Hexagonal PuI3 from first principles

This crystal was derived from PuCl3 (P63/m) by replacing Cl by I.

Method
We optimised the atoms and lattice with plane-wave PBEsol in VASP, keeping the symmetry.

Computing times, on virtual CPUs of a shared Intel Xeon server
Method | k-points | One run
PBEsol (VASP) | 5×5×8 | 4.8 min on 12 CPUs
r2SCAN (VASP) | 5×5×8 | 15 min on 6 CPUs
SCAN+rVV10 (VASP) | 5×5×8 | 68 min on 2 CPUs
HSE06 (VASP) | 3×3×5 | 34 min on 16 CPUs
One run is the wall time to compute the 8-atom cell from scratch, at fixed geometry with those k-points, plus any analysis of its bands, orbitals and charges, which differs between methods.

A machine-learned potential finds that this structure, once disturbed, distorts and gains at least 29 meV per atom. PBEsol often misses the gap of magnetic compounds like this one. The formation energy's elemental references include the I2 molecule. In compounds of U, Np and Pu the orbital moment opposes the spin and is usually the larger, so a spin moment doesn't compare with a measured moment. Spin-orbit coupling is left out of the properties listed below, though it is strong in a 5f shell. Energies that count from Pu use its fcc form with parallel spins, and not the stable α phase. PBEsol: Without a Hubbard U, the 5f levels lie too near the Fermi level, and PBEsol's volumes for magnetic 5f compounds are typically 4 to 5% below the measured ones. The spins were started parallel, and another order may lie lower.

Structure
The crystal is hexagonal (P63/m). Its primitive cell in fractional coordinates:
a, b, c = 8.668, 8.668, 4.358 Å; α, β, γ = 90°, 90°, 120°
I 0.3878 0.0882 0.25
I 0.6122 0.9118 0.75
I 0.2995 0.3878 0.75
I 0.7005 0.6122 0.25
I 0.9118 0.2995 0.25
I 0.0882 0.7005 0.75
Pu 0.3333 0.6667 0.25
Pu 0.6667 0.3333 0.75

Properties
Formation energy (eV/atom): PBEsol gives −1.321
Spin moment per atom (μB): PBEsol gives 1.25
Volume per atom (Å³): PBEsol gives 35.45

The machine-learned potential SevenNet-0 has no result, as it relaxes the crystal to another structure.

Experiment
A sample of this composition has been made, with a cell that fits Cmcm (Asprey et al., 1964).